Relaxed structures: LiInTe2

Biaxial strain was applied to LiInTe2 in the (0001) plane. Positive strain is tensile. The atoms and the rest of the lattice relaxed, so that the only stress is the imposed one.

LiInTe2 (R3m), -1% biaxial strain in the (0001) plane, relaxed in PBEsol (GPAW):
{"group": "R3m", "cell": {"a": 4.462, "c": 21.888}, "sites": [["In", "3a", 0, 0, 0.7395], ["Li", "3a", 0, 0, 0.2617], ["Te", "3a", 0, 0, 0.1315], ["Te", "3a", 0, 0, 0.6173]]}

LiInTe2 (R3m), +1% biaxial strain in the (0001) plane, relaxed in PBEsol (GPAW):
{"group": "R3m", "cell": {"a": 4.552, "c": 21.521}, "sites": [["In", "3a", 0, 0, 0.2598], ["Li", "3a", 0, 0, 0.7366], ["Te", "3a", 0, 0, 0.3845], ["Te", "3a", 0, 0, 0.8691]]}

LiInTe2 (R3m), +2% biaxial strain in the (0001) plane, relaxed in PBEsol (GPAW):
{"group": "R3m", "cell": {"a": 4.598, "c": 21.346}, "sites": [["In", "3a", 0, 0, 0.7406], ["Li", "3a", 0, 0, 0.2641], ["Te", "3a", 0, 0, 0.1307], ["Te", "3a", 0, 0, 0.6147]]}

LiInTe2 (R3m), +2% biaxial strain in the (0001) plane, other dimensions held, relaxed in PBEsol (GPAW):
{"group": "R3m", "cell": {"a": 4.598, "c": 21.698}, "sites": [["In", "3a", 0, 0, 0.7403], ["Li", "3a", 0, 0, 0.2633], ["Te", "3a", 0, 0, 0.1301], ["Te", "3a", 0, 0, 0.6164]]}
